Crystal record: PbAl2ZrO6 (P-3m1)

This crystal was built from PbAl2TiO6 (P-3m1; itself made from InGaO3 by substitution) by replacing Ti by Zr.

PBE: plane-wave DFT (VASP), gave the structure
SevenNet-l3i5: machine-learned potential, relaxed for itself

Computing times, on virtual CPUs of a shared server
Method | k-points | One run
PBE (VASP) | 11×11×3 | 3.1 min on 2 CPUs
SevenNet-l3i5 | n/a | under 1 s on 1 CPU
One run is the wall time to compute the 10-atom cell from scratch, at fixed geometry with those k-points, plus any analysis of its bands, orbitals and charges, which differs between methods.

Spin-orbit coupling is left out of the properties listed below, though the crystal holds Pb.

The crystal is trigonal, P-3m1 (No. 164), with a = 3.492 Å, c = 11.866 Å. Its sites are O 2d (1/3, 2/3, 0.4330), 2d (1/3, 2/3, 0.1282), 2c (0, 0, 0.3044); Al 2d (1/3, 2/3, 0.2724); Zr 1b (0, 0, 1/2); Pb 1a (0, 0, 0). Zr has 8 O at 2.17 to 2.32 Å; Al has 5 O at 1.71 to 2.05 Å; Pb has 6 O at 2.53 Å.

Property | PBE | SevenNet-l3i5
Band gap (eV) | 0.84 | n/a
Formation energy (eV/atom) | −2.518 | −2.483
Volume per atom (Å³) | 12.53 | 12.64
Bulk modulus (GPa) | n/a | 143
Harmonic-mean electron mass (m_e) | 1.468 | n/a
Harmonic-mean hole mass (m_e) | 1.49 | n/a

In PBE the gap is indirect; the valence edge is mainly O p and Pb s; the conduction edge is mainly Zr d.

At 0 K, SevenNet-l3i5 finds a vibration that is very soft or unstable.